Relaxed structures: CaCuW2O8

One point defect at a time was put into CaCuW2O8: O vacancy (site 3 of 4); Cu-on-W antisite; H interstitial. The perfect cell has 36 atoms. Its lattice was held, and the atoms relaxed.

A neutral O vacancy (site 3 of 4) in CaCuW2O8 (P-1), 36-atom cell, spin-polarized, relaxed in r2SCAN:
35
Lattice="-2.8161 3.1072 -5.6368 4.6627 -2.3844 -5.6649 -7.079 -5.5306 0.0518" pbc="T T T"
Ca -5.053 -4.651 -11.16
O 0.459 -0.696 -10.925
W -0.214 -1.302 -9.422
O -1.821 -0.162 -9.372
O -4.09 -5.524 -9.202
O -3.827 -2.29 -8.814
O 1.259 -1.945 -8.453
O 0.507 0.358 -8.281
Cu -2.888 -3.792 -8.235
W -2.927 -0.981 -7.895
O -1.234 -1.574 -7.47
O 3.567 -1.372 -7.315
W 2.035 -0.245 -7.307
O -4.425 -4.181 -6.766
O -3.491 -0.92 -6.247
O 1.333 -0.895 -5.841
Ca -5.357 -2.268 -5.601
O -1.836 -3.948 -5.509
Ca -0.348 -2.252 -5.386
O -6.86 -3.899 -5.137
O -3.309 -6.034 -4.433
O -5.593 -0.451 -4.219
W -2.654 -4.445 -4.035
O -4.066 -3.293 -3.962
O -1.132 -0.464 -4.009
W -7.366 -4.449 -3.545
O -1.446 -2.892 -3.035
Cu 2.318 -1.191 -2.878
Cu -2.446 -1.225 -2.761
O -5.814 -5.183 -2.689
O -6.297 -2.811 -2.598
O -3.265 -4.65 -2.043
W -4.703 -3.433 -1.841
O -3.81 -1.916 -1.534
O -5.1 -4.03 -0.236

A neutral O vacancy (site 3 of 4) in CaCuW2O8 (P-1), 36-atom cell, spin-polarized, relaxed in PBEsol:
35
Lattice="-2.8219 3.095 -5.6319 4.6342 -2.3972 -5.6532 -7.0507 -5.522 0.0231" pbc="T T T"
Ca -5.057 -4.651 -11.145
O 0.444 -0.696 -10.886
W -0.224 -1.308 -9.377
O -1.826 -0.135 -9.32
O -4.105 -5.534 -9.202
O -3.83 -2.341 -8.858
O 1.244 -1.949 -8.411
Cu -2.926 -3.825 -8.187
O 0.482 0.352 -8.247
W -2.94 -1.033 -7.921
O -1.252 -1.603 -7.447
O 3.559 -1.373 -7.285
W 2.017 -0.263 -7.28
O -4.432 -4.174 -6.762
O -3.545 -0.898 -6.289
O 1.308 -0.92 -5.81
O -1.84 -3.97 -5.565
Ca -5.382 -2.242 -5.602
Ca -0.376 -2.257 -5.351
O -6.851 -3.891 -5.161
O -3.311 -6.05 -4.431
O -5.587 -0.439 -4.209
W -2.642 -4.434 -4.064
O -4.071 -3.303 -3.995
O -1.135 -0.476 -3.997
W -7.346 -4.446 -3.561
O -1.456 -2.937 -3.113
Cu -4.675 -6.685 -2.985
Cu -2.443 -1.242 -2.768
O -5.782 -5.187 -2.727
O -6.286 -2.81 -2.624
O -3.246 -4.664 -2.071
W -4.687 -3.447 -1.877
O -3.788 -1.934 -1.561
O -5.067 -4.05 -0.26

A neutral Cu-on-W antisite in CaCuW2O8 (P-1), 36-atom cell, spin-polarized, relaxed in PBEsol (doubtful):
36
Lattice="-2.8219 3.095 -5.6319 4.6342 -2.3972 -5.6532 -7.0507 -5.522 0.0231" pbc="T T T"
O -1.216 -3.076 -9.769
W -0.486 -1.45 -9.413
O -3.756 -2.043 -8.55
O 1.155 -1.99 -8.497
O 0.441 0.282 -8.468
Cu -2.723 -3.61 -8.441
Cu -2.7 -0.43 -7.812
O -1.264 -1.596 -7.522
W 2.008 -0.341 -7.471
O -6.154 -1.496 -7.357
O 3.475 -1.479 -7.375
O -1.799 1.236 -7.361
O -4.235 -4.254 -7.181
O -3.144 -0.8 -6.131
O 1.281 -0.808 -5.951
O -0.809 -6.337 -5.862
Ca -2.635 2.808 -5.898
Ca -4.811 -2.395 -5.745
Ca -0.499 -2.202 -5.477
O -1.98 -3.956 -5.363
O -4.392 1.446 -5.293
O -6.57 -3.92 -5.198
O -3.425 -6.007 -3.962
O 0.871 -3.366 -3.917
O -1.077 -0.504 -3.949
W -2.51 -4.439 -3.751
O -8.754 -3.285 -3.793
W -7.29 -4.406 -3.681
O -3.967 -3.237 -3.747
O -1.582 -2.815 -2.82
Cu -2.508 -1.216 -2.759
Cu 2.3 -1.212 -2.827
O -5.702 -5.119 -2.707
O -6.414 -2.854 -2.631
W -4.759 -3.42 -1.74
O -3.928 -1.823 -1.491

A neutral H interstitial in CaCuW2O8 (P-1), 36-atom cell, spin-polarized, relaxed in r2SCAN:
37
Lattice="-2.8161 3.1072 -5.6368 4.6627 -2.3844 -5.6649 -7.079 -5.5306 0.0518" pbc="T T T"
O 0.092 -0.771 -10.982
O -1.246 -2.928 -9.802
W -0.418 -1.388 -9.413
O 1.161 -2.006 -8.621
Cu -2.69 -3.577 -8.475
O 0.578 0.328 -8.467
Cu -7.46 -3.566 -8.435
O -3.704 -1.957 -8.376
W 2.17 -0.303 -7.612
W -2.673 -0.199 -7.591
O -1.242 -1.461 -7.489
O -6.163 -1.503 -7.426
O -4.1 -4.282 -7.152
O -1.944 1.321 -7.065
O 1.569 -0.879 -6.068
O -3.19 -0.859 -5.841
Ca -4.915 -2.426 -5.707
Ca -0.068 -2.4 -5.725
Ca 4.562 -2.328 -5.644
O -6.582 -3.905 -5.347
O -1.72 -3.841 -5.175
H -2.471 -0.726 -5.176
O -0.949 -0.551 -4.378
O -3.18 -6.024 -4.169
W -7.27 -4.518 -3.857
O -8.754 -3.347 -3.86
O -3.891 -3.259 -3.78
O 0.906 -3.215 -3.759
W -2.45 -4.459 -3.71
O -5.714 -5.118 -2.925
O -6.393 -2.824 -2.772
O -1.506 -2.745 -2.575
Cu -2.56 -1.201 -2.588
O -1.096 0.804 -1.957
W -4.85 -3.447 -1.84
O -4.122 -1.859 -1.423
O -5.51 -4.013 -0.323

A neutral H interstitial in CaCuW2O8 (P-1), 36-atom cell, spin-polarized, relaxed in PBEsol:
37
Lattice="-2.8219 3.095 -5.6319 4.6342 -2.3972 -5.6532 -7.0507 -5.522 0.0231" pbc="T T T"
O 0.07 -0.794 -10.978
O -1.272 -2.952 -9.783
W -0.445 -1.403 -9.402
O 1.145 -2.015 -8.601
Cu -2.701 -3.59 -8.481
O 0.544 0.308 -8.466
Cu -7.462 -3.58 -8.448
O -3.709 -1.967 -8.34
W 2.138 -0.323 -7.61
W -2.687 -0.214 -7.579
O -1.245 -1.462 -7.476
O -6.16 -1.505 -7.423
O -4.098 -4.286 -7.179
O -1.941 1.324 -7.091
O 1.539 -0.887 -6.054
O -3.171 -0.852 -5.823
Ca -4.885 -2.445 -5.742
Ca -0.069 -2.421 -5.735
Ca 4.524 -2.334 -5.629
O -6.556 -3.913 -5.372
O -1.697 -3.859 -5.165
H -2.41 -0.729 -5.161
O -0.997 -0.566 -4.369
O -3.178 -6.041 -4.16
W -7.257 -4.52 -3.879
O -8.74 -3.352 -3.896
O -3.892 -3.274 -3.805
O 0.882 -3.237 -3.767
W -2.446 -4.468 -3.699
O -5.697 -5.114 -2.948
O -6.389 -2.832 -2.814
O -1.521 -2.75 -2.579
Cu -2.557 -1.205 -2.628
O -1.09 0.806 -1.953
W -4.844 -3.442 -1.875
O -4.109 -1.845 -1.466
O -5.516 -3.993 -0.352
